Orthorhombic EuSmPt2Ge2 from first principles

The starting structure is that of SmPtGe (Pmmn), with the Sm on one of its sites replaced by Eu.

Method
VASP relaxed the atoms and the lattice in PBE+U, with PBE PAW potentials (Ge_d, Sm_3, Eu, Pt), a 520 eV cutoff, Gaussian smearing of 0.1 eV, U = 6 eV on Eu f and 6×2×4 k-points along the computed cell's own vectors. The spins are collinear and spin–orbit coupling is left out, so no moment has an orbital part. An atom's moment is the part within a sphere round it, so the atoms' moments needn't add up to the cell's. In a test, a search of spin orders like the one below ended with antiparallel spins for three in four known antiferromagnets, and with parallel ones for seven in eight ferromagnets.

Computing times, on virtual CPUs of a shared server
Method | k-points | Work | Runs | Total CPU time
PBE+U (VASP) | 6×2×4 | 1 cell of 24 atoms, relaxed | 7 | 55 h
A total includes any relaxation, mostly from another method's geometry, and further runs for band edges, spin states, other properties or references, whose cells and meshes can differ.

The 4f electrons of Sm are frozen in the core, as in Sm³⁺, so no computed moment includes theirs. By Hund's rules the free ion has 0.71 μB, from spin and orbit together, and a crystal's field can lower that. The PBE+U formation energy is against the pure elements, each relaxed by the same method, and has no fitted corrections. In a test on known compounds, such values lay typically 0.05 eV per atom from measured enthalpies, and over 0.18 in one case of ten. It doesn't show whether the crystal is stable against other compounds.

Results
Property | Method and value
Net spin moment of the 24-atom cell, without the 4f electrons of Sm | PBE+U gives 27.94 μB
Formation energy | PBE+U gives −0.971 eV/atom
Volume | PBE+U gives 21.34 Å³ per atom

In PBE+U the state given has parallel spins, and no gap or one of under 0.1 eV. Its spins started with sizes of 7 μB on Eu. The crystal was first relaxed from a start with parallel spins, and two other patterns of signs were then tried at that geometry. The first state is the one given. The nearest other had antiparallel spins that cancel, and lay within 1 meV per atom of Eu of it, above or below. So small a difference leaves the true order open. The relaxation kept the symmetry of the atoms and their starting spins. Any distortions of under 0.02 Å were then averaged out.

Structure
The crystal is orthorhombic, Pmmn (No. 59, origin choice 1), with a = 4.439 Å, b = 15.046 Å, c = 7.668 Å. These and the sites are of the conventional cell, and the computed one has 24 atoms.

Element | Site | Position | Spin moment in PBE+U, without the 4f electrons of Sm (μB)
Ge | 4e | 0, 0.1406, 0.4121 | −0.01
Ge | 4e | 0, 0.4081, 0.0837 | −0.01
Sm | 2b | 1/2, 0, 0.2940 | 0.00
Sm | 2a | 0, 0, 0.7138 | −0.01
Eu | 4e | 0, 0.2476, 0.7900 | 6.70
Pt | 4e | 0, 0.1006, 0.0879 | −0.03
Pt | 4e | 0, 0.3601, 0.4191 | −0.02